Computed properties of Co5Ga3Al2 (R-3m)

This crystal was built from Mn5Ga3Al2 (C2/m; itself made from MnGa by substitution) by replacing Mn by Co.

Structure relaxed by PBE in a DFT program. Also run on that structure: r2SCAN. Relaxed separately: the machine-learned potential MACE-MPA-0.

Computing times, on virtual CPUs of a shared Intel Xeon (Granite Rapids) server
Method | k-points | One run
PBE | 9×9×4 | 74 s on 2 CPUs
r2SCAN | 9×9×4 | 3.2 min on 1 CPU
MACE-MPA-0 | n/a | under 1 s on 1 CPU
One run is the wall time to compute the 10-atom cell from scratch, at fixed geometry with those k-points, plus any analysis of its bands, orbitals and charges, which differs between methods.

The cell's proportions changed by 34% as it relaxed. The density of states is a broadened average over interpolated bands, and can be 20% or more from the value at the Fermi level itself. The properties listed below are for a state with no moment on Co.

Property | PBE | MACE-MPA-0 | r2SCAN
Formation energy (eV/atom) | −0.392 | −0.419 | n/a
Volume per atom (Å³) | 11.80 | 11.80 | n/a
Bulk modulus (GPa) | n/a | 184 | n/a
Density of states at E_F (states/eV per atom) | 0.56 | n/a | 0.46

It has no band gap in PBE, and the states at the Fermi level are mainly Co d.

At 0 K, MACE-MPA-0 finds no imaginary vibration in a supercell of 40 atoms.

The crystal is trigonal (R-3m). Its primitive cell in extended XYZ format, in Å:
10
Lattice="3.4759 -2.0286 -0.514 3.4759 2.0286 -0.514 -1.1062 0 8.5333" pbc="T T T"
Al 3.287 0 6.213
Al 2.559 0 1.293
Co 1.091 0 7.377
Co 4.755 0 0.128
Co 0.364 0 2.46
Co 2.923 0 3.753
Co 5.482 0 5.045
Ga 0 0 0
Ga 5.116 0 2.568
Ga 0.73 0 4.937